Relaxed structures: GdAl2Si2

In GdAl2Si2, one Gd atom in 6 was replaced by Ca or Y. All runs used one cell of 30 atoms, in which the atoms and the lattice relaxed.

GdAl2Si2 (P-3m1), spin-polarized, relaxed in r2SCAN (VASP):
{"group": "P-3m1", "cell": {"a": 4.182, "c": 6.673}, "sites": [["Al", "2d", "1/3", "2/3", 0.6409], ["Gd", "1a", 0, 0, 0], ["Si", "2d", "1/3", "2/3", 0.2632]]}

GdAl2Si2 (P-3m1), spin-polarized, relaxed in HSE06 (our DFT code):
{"group": "P-3m1", "cell": {"a": 4.194, "c": 6.645}, "sites": [["Al", "2d", "1/3", "2/3", 0.6426], ["Gd", "1a", 0, 0, 0], ["Si", "2d", "1/3", "2/3", 0.2631]]}

Ca substituting for Gd in GdAl2Si2 (P-3m1), 1 in 6, spin-polarized, relaxed in PBEsol (our DFT code):
{"group": "P-31m", "cell": {"a": 7.224, "c": 13.214}, "sites": [["Al", "6k", 0, 0.3329, 0.8199], ["Al", "6k", 0, 0.3339, 0.3219], ["Ca", "1a", 0, 0, 0], ["Gd", "1b", 0, 0, 0.5], ["Gd", "2c", "1/3", "2/3", 0], ["Gd", "2d", "1/3", "2/3", 0.5], ["Si", "6k", 0, 0.3331, 0.6281], ["Si", "6k", 0, 0.3347, 0.1301]]}

Ca substituting for Gd in GdAl2Si2 (P-3m1), 1 in 6, spin-polarized, relaxed in HSE06 (our DFT code):
{"group": "P-31m", "cell": {"a": 7.254, "c": 13.383}, "sites": [["Al", "6k", 0, 0.3332, 0.8196], ["Al", "6k", 0, 0.334, 0.3212], ["Ca", "1a", 0, 0, 0], ["Gd", "1b", 0, 0, 0.5], ["Gd", "2c", "1/3", "2/3", 0], ["Gd", "2d", "1/3", "2/3", 0.5], ["Si", "6k", 0, 0.333, 0.6306], ["Si", "6k", 0, 0.3343, 0.1324]]}

Y substituting for Gd in GdAl2Si2 (P-3m1), 1 in 6, spin-polarized, relaxed in PBEsol (our DFT code):
{"group": "P-31m", "cell": {"a": 7.228, "c": 13.114}, "sites": [["Al", "6k", 0, 0.3328, 0.3215], ["Al", "6k", 0, 0.3335, 0.822], ["Gd", "1b", 0, 0, 0.5], ["Gd", "2c", "1/3", "2/3", 0], ["Gd", "2d", "1/3", "2/3", 0.5], ["Si", "6k", 0, 0.3328, 0.1288], ["Si", "6k", 0, 0.3337, 0.6292], ["Y", "1a", 0, 0, 0]]}

Y substituting for Gd in GdAl2Si2 (P-3m1), 1 in 6, spin-polarized, relaxed in HSE06 (our DFT code):
{"group": "P-31m", "cell": {"a": 7.26, "c": 13.264}, "sites": [["Al", "6k", 0, 0.3326, 0.3208], ["Al", "6k", 0, 0.3339, 0.822], ["Gd", "1b", 0, 0, 0.5], ["Gd", "2c", "1/3", "2/3", 0], ["Gd", "2d", "1/3", "2/3", 0.5], ["Si", "6k", 0, 0.3321, 0.1309], ["Si", "6k", 0, 0.3338, 0.6319], ["Y", "1a", 0, 0, 0]]}
